Computed properties of V4Nb5 (I4/mmm)

This crystal was built from V4W5 (I4/mmm) by replacing W by Nb.

Method
VASP relaxed the cell in r2SCAN, with PBE PAW potentials (V_sv, Nb_sv), a 500 eV cutoff, Gaussian smearing of 0.1 eV. A copy was also relaxed with PBEsol (VASP) and the machine-learned potential PET-OMat-S.

Computing times, on virtual CPUs of a shared AMD EPYC server
Method | k-points | One run
r2SCAN (VASP) | 11×11×11 | not given
r2SCAN (GPAW) | 11×11×11 | 25 min on 8 CPUs
PBEsol (VASP) | 11×11×11 | not given
PET-OMat-S | n/a | under 1 s on 1 CPU
One run is the wall time to compute the 9-atom cell from scratch, at fixed geometry with those k-points, plus any analysis of its bands, orbitals and charges, which differs between methods.

The density of states is a broadened average over interpolated bands, and can be 20% or more from the value at the Fermi level itself.

Structure
{"space_group": "I4/mmm (No. 139)", "abc_angstrom": [9.527, 9.527, 3.165], "angles": [90, 90, 90], "sites": [["V", "8h", 0.3299, 0.3299, 0], ["Nb", "2a", 0, 0, 0], ["Nb", "8i", 0, 0.3239, 0]]}

Stability
At 0 K, PET-OMat-S finds almost no stiffness against one strain. In r2SCAN it is unstable against its elements.

Properties
Property | r2SCAN | PBEsol | PET-OMat-S
Formation energy (eV/atom) | 0.050 | 0.049 | 0.064
Volume per atom (Å³) | 15.96 | 15.53 | 16.24
Density of states at E_F (states/eV per atom) | 1.47 | 1.50 | n/a

It has no band gap in r2SCAN, and the states at the Fermi level are mainly V d and Nb d.